Orthorhombic Ca2GeSb2 from first principles

Ca2GeSb2 was derived from Ca2GeP2 (Cmc21) by replacing P by Sb.

Method
Structure relaxed by HSE06 in the program VASP. Also run on that structure: rSCAN (VASP). Relaxed separately: r2SCAN (VASP) and the machine-learned potential PET-OMat-S.

Computing times, on virtual CPUs of a shared Intel Xeon server
Method | k-points | One run
HSE06 (VASP) | 3×2×3 | 8.2 min on 12 CPUs
r2SCAN (VASP) | 6×4×6 | 3.9 min on 4 CPUs
rSCAN (VASP) | 6×4×6 | 16 min on 1 CPU
PET-OMat-S | n/a | under 1 s on 1 CPU
One run is the wall time to compute the 10-atom cell from scratch, at fixed geometry with those k-points, plus any analysis of its bands, orbitals and charges, which differs between methods. Semilocal runs correct the energies, forces and stresses of HSE06 (VASP) for a coarse k-mesh, and a single run's time leaves them out.

Spin-orbit coupling is left out of the properties listed below, though the crystal holds Sb. The HSE06 k-mesh is coarse, which can put its gap about 0.1 eV off.

Structure
{"space_group": "Cmc21 (No. 36)", "abc_angstrom": [4.258, 20.652, 6.64], "angles": [90, 90, 90], "sites": [["Sb", "4a", 0, 0.1908, 0.2044], ["Sb", "4a", 0, 0.4269, 0.1818], ["Ca", "4a", 0, 0.0412, 0.0268], ["Ca", "4a", 0, 0.1898, 0.6966], ["Ge", "4a", 0, 0.6105, 0.2933]]}

Stability
At 0 K, PET-OMat-S finds no imaginary vibration in a supercell of 80 atoms.

Properties
Property | Method and value
Band gap (eV) | HSE06 gives 0.51, r2SCAN gives 0.36, rSCAN gives 0.31
Formation energy (eV/atom) | HSE06 gives −0.697, r2SCAN gives −0.761, PET-OMat-S gives −0.637
Volume per atom (Å³) | HSE06 gives 29.19, r2SCAN gives 29.22, PET-OMat-S gives 29.59
Bulk modulus (GPa) | PET-OMat-S gives 37
Harmonic-mean hole mass (m_e) | r2SCAN gives 0.26

In HSE06 the gap is indirect.